Relaxed structures: HgTe

Films of HgTe with (10-10) faces were cut to different thicknesses. Each has the bulk's composition, and bare surfaces. The in-plane lattice was held at the bulk's, and all atoms relaxed.

HgTe (P3221), relaxed in PBE (GPAW):
{"group": "P3_221", "cell": {"a": 4.693, "c": 10.397}, "sites": [["Hg", "3b", 0, 0.6672, "5/6"], ["Te", "3a", 0, 0.5193, "1/3"]]}

The (10-10) surface of HgTe (P3221), 6.9 Å film, relaxed in PBE (GPAW):
10
Lattice="4.6934 0 0 0 10.3972 0 0 0 18.6856" pbc="T T F"
Te 1.428 1.942 7.107
Te 3.683 8.751 7.225
Hg 3.689 3.427 7.498
Hg 1.422 7.709 8.545
Hg 3.724 0 9.343
Te 0.238 5.199 9.343
Hg 1.422 2.688 10.14
Hg 3.689 6.97 11.188
Te 3.683 1.646 11.461
Te 1.428 8.455 11.578

The (10-10) surface of HgTe (P3221), 11.0 Å film, relaxed in PBE (GPAW):
16
Lattice="4.6934 0 0 0 10.3972 0 0 0 22.8031" pbc="T T F"
Te 2.221 2.423 6.172
Te 3.427 8.622 7.033
Hg 4.573 3.583 7.171
Hg 1.252 7.433 8.177
Hg 3.024 0.642 8.359
Te 4.563 5.363 9.408
Hg 1.461 3.384 10.49
Te 3.416 1.547 10.944
Te 1.069 8.85 11.859
Hg 3.808 7.013 12.313
Te 2.216 5.034 13.395
Hg 0.677 9.755 14.444
Hg 3.598 2.965 14.626
Hg 2.226 6.814 15.632
Te 1.081 1.776 15.77
Te 4.568 7.974 16.631

The (10-10) surface of HgTe (P3221), 15.1 Å film, relaxed in PBE (GPAW):
22
Lattice="4.6934 0 0 0 10.3972 0 0 0 26.9205" pbc="T T F"
Te 2.334 2.42 6.197
Te 3.358 8.639 7.006
Hg 0.001 3.553 7.217
Hg 1.123 7.514 8.143
Hg 3.028 0.642 8.412
Te 4.636 5.325 9.439
Hg 1.738 3.637 10.671
Te 3.454 1.555 10.987
Te 1.117 8.652 11.411
Hg 3.759 7.087 12.312
Hg 1.317 0 13.46
Te 2.153 5.199 13.46
Hg 3.759 3.311 14.608
Te 1.117 1.745 15.51
Te 3.454 8.842 15.934
Hg 1.738 6.76 16.25
Te 4.636 5.072 17.482
Hg 3.028 9.755 18.509
Hg 1.123 2.883 18.778
Hg 0.001 6.845 19.704
Te 3.358 1.759 19.914
Te 2.334 7.977 20.723
